Computed properties of Ga2AlN2Sb (P63mc)

The starting structure is that of GaN (P6_3mc), with 1/3 of the N replaced by Sb and 1/3 of the Ga replaced by Al in one ordered arrangement.

r2SCAN+D3(BJ): meta-GGA DFT (VASP), gave the structure
rev-vdW-DF2: plane-wave DFT (VASP), relaxed for itself

Computing times, on virtual CPUs of a shared Intel Xeon server
Method | k-points | One run
r2SCAN+D3(BJ) (VASP) | 11×11×2 | 5.4 min on 2 CPUs
rev-vdW-DF2 (VASP) | 11×11×2 | 3.2 min on 4 CPUs
r2SCAN+rVV10 (VASP) | 11×11×2 | 31 min on 2 CPUs
HSE06+D3(BJ) (VASP) | 10×10×2 | 49 min on 16 CPUs
One run is the wall time to compute the 12-atom cell from scratch, at fixed geometry with those k-points, plus any analysis of its bands, orbitals and charges, which differs between methods. HSE06+D3(BJ) (VASP) takes its exact exchange from every second k-point along each axis.

A machine-learned potential finds that this structure, once disturbed, distorts and gains at least 34 meV per atom. The density of states is a broadened average over interpolated bands, and can be 20% or more from the value at the Fermi level itself. The k-mesh alone can make changes of about 3% in the density of states, so its trend here is hardly resolved.

The crystal is hexagonal (P63mc). Its primitive cell in extended XYZ format, in Å:
12
Lattice="3.1445 0 0 -1.5722 2.7232 0 0 0 22.6048" pbc="T T T"
N 1.572 0.908 7.161
N 0 1.815 9.775
N 1.572 0.908 21.078
N 0 1.815 18.464
Al 1.572 0.908 5.275
Al 0 1.815 16.577
Ga 0 1.815 7.843
Ga 1.572 0.908 10.476
Ga 1.572 0.908 19.145
Ga 0 1.815 21.778
Sb 0 1.815 1.855
Sb 1.572 0.908 13.157

Property | r2SCAN+D3(BJ) | rev-vdW-DF2
Formation energy (eV/atom) | −0.327 | −0.286
Volume per atom (Å³) | 16.13 | 16.37
Density of states within 0.4 eV of E_F (states/eV per atom) | 0.18 | 0.20

It has no band gap in r2SCAN+D3(BJ). It has none in HSE06+D3(BJ) either. With 15×15×3 k-points in place of 11×11×2, r2SCAN+D3(BJ) gives a density of states within 0.4 eV of E_F of 0.15 states/eV per atom.